Relaxed structures: CaPt2AlSi

Films of CaPt2AlSi with (100) faces were cut to different thicknesses. Each has the bulk's composition, and bare surfaces. Indices refer to the conventional cell of the ordered crystal (P4/nmm). The in-plane lattice was held at the bulk's, and all atoms relaxed.

The (100) surface of CaPt2AlSi (P4/nmm), 4.1 Å film, relaxed in r2SCAN:
10
Lattice="4.1625 0 0 0 10.3498 0 0 0 15.0669" pbc="T T F"
Ca 0 8.397 6.101
Si 0 1.224 6.315
Pt 2.081 0.2 6.625
Al 2.081 4.582 6.89
Pt 0 3.387 7.338
Pt 2.081 6.962 7.728
Al 0 5.768 8.177
Pt 0 10.15 8.442
Si 2.081 9.126 8.752
Ca 2.081 1.953 8.965

The (100) surface of CaPt2AlSi (P4/nmm), 4.1 Å film, relaxed in PBEsol:
10
Lattice="4.1337 0 0 0 10.3518 0 0 0 15.0669" pbc="T T F"
Ca 0 8.384 6.139
Si 0 1.236 6.314
Pt 2.067 0.189 6.627
Al 2.067 4.597 6.847
Pt 0 3.391 7.331
Pt 2.067 6.961 7.736
Al 0 5.755 8.22
Pt 0 10.162 8.44
Si 2.067 9.116 8.752
Ca 2.067 1.968 8.928

The (100) surface of CaPt2AlSi (P4/nmm), 8.3 Å film, relaxed in r2SCAN:
20
Lattice="4.1625 0 0 0 10.3498 0 0 0 19.2006" pbc="T T F"
Si 0 1.159 6.335
Ca 0 8.013 6.504
Pt 0 3.596 6.554
Al 2.081 4.996 6.571
Pt 2.081 0.131 6.698
Ca 2.081 2.507 8.542
Pt 2.081 6.632 8.466
Al 0 5.145 8.576
Si 2.081 9.009 8.579
Pt 0 10.303 8.618
Pt 2.081 0.047 10.582
Si 0 1.341 10.622
Al 2.081 5.205 10.624
Pt 0 3.718 10.734
Ca 0 7.843 10.658
Pt 0 10.219 12.502
Al 0 5.354 12.629
Pt 2.081 6.754 12.646
Ca 2.081 2.336 12.697
Si 2.081 9.191 12.866

The (100) surface of CaPt2AlSi (P4/nmm), 8.3 Å film, relaxed in PBEsol:
20
Lattice="4.1337 0 0 0 10.3518 0 0 0 19.2006" pbc="T T F"
Si 0 1.168 6.355
Ca 0 8.023 6.541
Pt 0 3.584 6.57
Al 2.067 4.987 6.569
Pt 2.067 0.126 6.721
Ca 2.067 2.508 8.545
Pt 2.067 6.63 8.465
Al 0 5.14 8.582
Si 2.067 8.996 8.593
Pt 0 10.304 8.626
Pt 2.067 0.048 10.575
Si 0 1.356 10.607
Al 2.067 5.212 10.619
Pt 0 3.722 10.735
Ca 0 7.844 10.656
Pt 0 10.226 12.48
Al 0 5.365 12.632
Pt 2.067 6.768 12.63
Ca 2.067 2.329 12.66
Si 2.067 9.184 12.846

The (100) surface of CaPt2AlSi (P4/nmm), 12.4 Å film, relaxed in r2SCAN:
30
Lattice="4.1625 0 0 0 10.3498 0 0 0 23.3343" pbc="T T F"
Si 0 1.108 6.386
Pt 0 3.537 6.512
Al 2.081 4.938 6.514
Ca 0 8.047 6.517
Pt 2.081 0.094 6.767
Al 0 5.168 8.447
Pt 2.081 6.639 8.378
Ca 2.081 2.501 8.562
Si 2.081 9.014 8.653
Pt 0 10.326 8.717
Al 2.081 5.22 10.545
Pt 0 3.793 10.604
Ca 0 7.733 10.621
Pt 2.081 0.021 10.684
Si 0 1.41 10.684
Pt 0 10.329 12.65
Ca 2.081 2.617 12.713
Pt 2.081 6.557 12.73
Si 2.081 8.94 12.65
Al 0 5.13 12.789
Pt 2.081 0.024 14.617
Si 0 1.336 14.681
Ca 0 7.849 14.773
Al 2.081 5.182 14.887
Pt 0 3.71 14.956
Pt 0 10.256 16.567
Ca 2.081 2.302 16.818
Al 0 5.411 16.82
Pt 2.081 6.812 16.822
Si 2.081 9.242 16.949

The (100) surface of CaPt2AlSi (P4/nmm), 12.4 Å film, relaxed in PBEsol:
30
Lattice="4.1337 0 0 0 10.3518 0 0 0 23.3343" pbc="T T F"
Si 0 1.113 6.413
Pt 0 3.523 6.542
Al 2.067 4.93 6.526
Ca 0 8.067 6.561
Pt 2.067 0.092 6.807
Pt 2.067 6.645 8.383
Al 0 5.168 8.462
Ca 2.067 2.502 8.578
Si 2.067 9.005 8.686
Pt 0 10.325 8.743
Al 2.067 5.231 10.548
Pt 0 3.795 10.607
Ca 0 7.732 10.63
Pt 2.067 0.029 10.696
Si 0 1.423 10.694
Si 2.067 8.929 12.64
Pt 0 10.322 12.639
Ca 2.067 2.62 12.704
Pt 2.067 6.557 12.727
Al 0 5.121 12.786
Pt 2.067 0.027 14.591
Si 0 1.347 14.649
Ca 0 7.85 14.756
Al 2.067 5.184 14.872
Pt 0 3.707 14.951
Pt 0 10.26 16.527
Ca 2.067 2.284 16.773
Al 0 5.422 16.808
Pt 2.067 6.828 16.792
Si 2.067 9.239 16.921

The (100) surface of CaPt2AlSi (P4/nmm), 16.5 Å film, relaxed in r2SCAN:
40
Lattice="4.1625 0 0 0 10.3498 0 0 0 27.468" pbc="T T F"
Si 0 1.105 6.374
Pt 0 3.53 6.541
Al 2.081 4.924 6.545
Ca 0 8.06 6.511
Pt 2.081 0.09 6.753
Pt 2.081 6.652 8.366
Al 0 5.179 8.455
Ca 2.081 2.471 8.568
Si 2.081 9.015 8.645
Pt 0 10.334 8.702
Al 2.081 5.213 10.516
Pt 0 3.75 10.569
Ca 0 7.768 10.622
Si 0 1.368 10.696
Pt 2.081 10.34 10.705
Ca 2.081 2.582 12.701
Al 0 5.166 12.671
Pt 2.081 6.594 12.676
Si 2.081 8.973 12.716
Pt 0 10.345 12.728
Pt 2.081 0.005 14.74
Si 0 1.377 14.752
Pt 0 3.756 14.792
Al 2.081 5.184 14.797
Ca 0 7.768 14.767
Pt 0 0.01 16.763
Ca 2.081 2.582 16.846
Si 2.081 8.982 16.772
Pt 2.081 6.6 16.899
Al 0 5.137 16.952
Pt 2.081 0.016 18.766
Si 0 1.335 18.823
Ca 0 7.879 18.9
Al 2.081 5.171 19.013
Pt 0 3.698 19.102
Pt 0 10.26 20.715
Al 0 5.426 20.923
Pt 2.081 6.819 20.927
Ca 2.081 2.289 20.957
Si 2.081 9.245 21.094

The (100) surface of CaPt2AlSi (P4/nmm), 16.5 Å film, relaxed in PBEsol:
40
Lattice="4.1337 0 0 0 10.3518 0 0 0 27.468" pbc="T T F"
Si 0 1.106 6.423
Pt 0 3.511 6.591
Al 2.067 4.91 6.574
Ca 0 8.082 6.572
Pt 2.067 0.083 6.814
Pt 2.067 6.659 8.384
Al 0 5.184 8.481
Ca 2.067 2.469 8.602
Si 2.067 9.007 8.7
Pt 0 10.334 8.754
Al 2.067 5.22 10.529
Pt 0 3.75 10.578
Ca 0 7.765 10.645
Si 0 1.381 10.728
Pt 2.067 10.349 10.744
Ca 2.067 2.589 12.707
Al 0 5.16 12.674
Pt 2.067 6.593 12.679
Si 2.067 8.956 12.73
Pt 0 10.339 12.74
Pt 2.067 0.013 14.728
Si 0 1.396 14.738
Pt 0 3.759 14.789
Al 2.067 5.191 14.794
Ca 0 7.763 14.761
Pt 0 0.003 16.724
Si 2.067 8.971 16.74
Ca 2.067 2.586 16.823
Al 0 5.132 16.939
Pt 2.067 6.602 16.89
Pt 2.067 0.018 18.714
Si 0 1.345 18.768
Ca 0 7.882 18.866
Al 2.067 5.168 18.987
Pt 0 3.693 19.084
Pt 0 10.269 20.654
Ca 2.067 2.27 20.896
Al 0 5.441 20.894
Pt 2.067 6.84 20.877
Si 2.067 9.246 21.045
